Relaxed structures: RhTe2

In RhTe2, every Rh atom was replaced by Ti or V. Each began in the structure of RhTe2, and the atoms and the lattice relaxed within its symmetry.

TiTe2 (P-3m1), relaxed in PBEsol (VASP):
{"group": "P-3m1", "cell": {"a": 3.696, "c": 6.44}, "sites": [["Te", "2d", "1/3", "2/3", 0.2678], ["Ti", "1a", 0, 0, 0]]}
